Relaxed structures: Ga3Al3N5P

Biaxial strain was applied to Ga3Al3N5P in the (001) plane. Positive strain is tensile. Indices refer to the conventional cell of the ordered crystal (Cm). The atoms and the rest of the lattice relaxed, so that the only stress is the imposed one.

Ga3Al3N5P (Cm), -1.5% biaxial strain in the (001) plane, relaxed in PBEsol (VASP):
{"group": "Cm", "cell": {"a": 11.949, "b": 3.206, "c": 7.803, "beta": 105.0}, "sites": [["Al", "2a", 0.0605, 0, 0.6058], ["Al", "2a", 0.1972, 0.5, 0.9273], ["Al", "2a", 0.4568, 0, 0.8626], ["Ga", "2a", 0.1086, 0, 0.2189], ["Ga", "2a", 0.2778, 0.5, 0.5635], ["Ga", "2a", 0.3962, 0, 0.3117], ["N", "2a", 0.0894, 0.5, 0.0641], ["N", "2a", 0.1456, 0.5, 0.6774], ["N", "2a", 0.2604, 0, 0.4129], ["N", "2a", 0.4392, 0.5, 0.7242], ["N", "2a", 0.4941, 0.5, 0.3635], ["P", "2a", 0.3241, 0, 0.018]]}

Ga3Al3N5P (Cm), +1.5% biaxial strain in the (001) plane, relaxed in PBEsol (VASP):
{"group": "Cm", "cell": {"a": 12.313, "b": 3.304, "c": 7.638, "beta": 105.52}, "sites": [["Al", "2a", 0.0606, 0, 0.6066], ["Al", "2a", 0.1971, 0.5, 0.9297], ["Al", "2a", 0.4585, 0, 0.8634], ["Ga", "2a", 0.109, 0, 0.2218], ["Ga", "2a", 0.2785, 0.5, 0.5663], ["Ga", "2a", 0.3967, 0, 0.3107], ["N", "2a", 0.0906, 0.5, 0.0668], ["N", "2a", 0.1431, 0.5, 0.6732], ["N", "2a", 0.2623, 0, 0.4162], ["N", "2a", 0.4414, 0.5, 0.727], ["N", "2a", 0.4917, 0.5, 0.3591], ["P", "2a", 0.3205, 0, 0.0091]]}

Ga3Al3N5P (Cm), +3% biaxial strain in the (001) plane, relaxed in PBEsol (VASP):
{"group": "Cm", "cell": {"a": 12.495, "b": 3.353, "c": 7.554, "beta": 105.79}, "sites": [["Al", "2a", 0.0604, 0, 0.6071], ["Al", "2a", 0.197, 0.5, 0.9308], ["Al", "2a", 0.4592, 0, 0.8639], ["Ga", "2a", 0.1093, 0, 0.2232], ["Ga", "2a", 0.2789, 0.5, 0.5676], ["Ga", "2a", 0.397, 0, 0.3101], ["N", "2a", 0.0913, 0.5, 0.0682], ["N", "2a", 0.1417, 0.5, 0.6711], ["N", "2a", 0.2633, 0, 0.4179], ["N", "2a", 0.4424, 0.5, 0.7288], ["N", "2a", 0.4906, 0.5, 0.3568], ["P", "2a", 0.3188, 0, 0.0045]]}

Ga3Al3N5P (Cm), +3% biaxial strain in the (001) plane, other dimensions held, relaxed in PBEsol (VASP):
{"group": "Cm", "cell": {"a": 12.495, "b": 3.353, "c": 7.737, "beta": 105.69}, "sites": [["Al", "2a", 0.0601, 0, 0.607], ["Al", "2a", 0.1971, 0.5, 0.9295], ["Al", "2a", 0.4584, 0, 0.864], ["Ga", "2a", 0.1088, 0, 0.2217], ["Ga", "2a", 0.2784, 0.5, 0.5655], ["Ga", "2a", 0.3968, 0, 0.3099], ["N", "2a", 0.091, 0.5, 0.066], ["N", "2a", 0.1427, 0.5, 0.6737], ["N", "2a", 0.2629, 0, 0.4165], ["N", "2a", 0.4418, 0.5, 0.7281], ["N", "2a", 0.4919, 0.5, 0.3597], ["P", "2a", 0.32, 0, 0.0085]]}
